Crystal record: ZrNbIr10 (C2/m)

This crystal was built from NbIr5 (Cmmm) by replacing 50% of the Nb by Zr in an ordered pattern.

Method
r2SCAN: meta-GGA DFT (our DFT code), gave the structure
HSE06: hybrid DFT (our DFT code), relaxed for itself
MACE-MPA-0: machine-learned potential, relaxed for itself
BEEF-vdW: plane-wave DFT (VASP), relaxed for itself

Computing times, on virtual CPUs of a shared AMD EPYC server
Method | k-points | One run
r2SCAN (our DFT code) | 6×6×5 | 89 s on 1 CPU
r2SCAN (VASP) | 6×6×5 | not given
BEEF-vdW (VASP) | 6×6×5 | not given
r2SCAN+rVV10 (our DFT code) | 6×6×5 | 56 s on 1 CPU
HSE06 (our DFT code) | 6×6×5 | 60 s on 8 CPUs
MACE-MPA-0 | n/a | under 1 s on 1 CPU
PBEsol+DMFT (w2dynamics) | 6×6×6 | not given
One run is the wall time to compute the 12-atom cell from scratch, at fixed geometry with those k-points, plus any analysis of its bands, orbitals and charges, which differs between methods. DMFT's k-points and times are for primitive cells, which can have fewer atoms, and one run covers its bands and all the iterations of its loop.

HSE06 tends to make a metal's bands too wide and its moments too large, so a GGA is often nearer to measurement. BEEF-vdW is a GGA with nonlocal correlation for dispersion forces, fitted with surface chemistry in mind. The density of states is a broadened average over interpolated bands, and can be 20% or more from the value at the Fermi level itself.

Structure
The crystal is monoclinic (C2/m). Its primitive cell in extended XYZ format, in Å:
12
Lattice="3.9019 -0.0003 3.8992 -3.9019 0.0003 3.8992 1.9515 -5.8692 0" pbc="T T T"
Zr 0 0 0
Nb 0 0 3.899
Ir 1.951 0 1.95
Ir -1.951 0 1.95
Ir -1.924 -1.942 3.899
Ir 1.924 -1.918 3.899
Ir 0.028 -3.951 3.899
Ir 3.876 -3.927 3.899
Ir 1.951 -3.864 1.973
Ir 1.951 -3.864 5.826
Ir 0.001 -2.005 5.826
Ir 0.001 -2.005 1.973

Properties
Property | r2SCAN | HSE06 | MACE-MPA-0 | BEEF-vdW
Formation energy (eV/atom) | −0.437 | −0.502 | −0.373 | −0.409
Volume per atom (Å³) | 14.88 | 14.68 | 15.15 | 15.28
Bulk modulus (GPa) | 325 | 339 | 331 | n/a
Density of states within 0.4 eV of E_F (states/eV per atom) | 0.72 | 0.51 | n/a | 0.82
Shear modulus (GPa) | 193 | 206 | 175 | n/a
Debye temperature from elasticity (K) | 422 | 435 | 404 | n/a

It has no band gap in r2SCAN, and the states at the Fermi level are mainly Ir d. It has none in HSE06 either. Dynamical mean-field theory (PBEsol+DMFT in w2dynamics; U = 3 eV and J = 0.48 eV on Nb d) describes the paramagnet at 600 K. Such results depend on U and J. The paramagnet is a Fermi liquid. It has a mass enhancement of 1.0 and no large unscreened d moment.

Stability
At 0 K, PBEsol in our DFT code finds no imaginary vibration at the zone centre.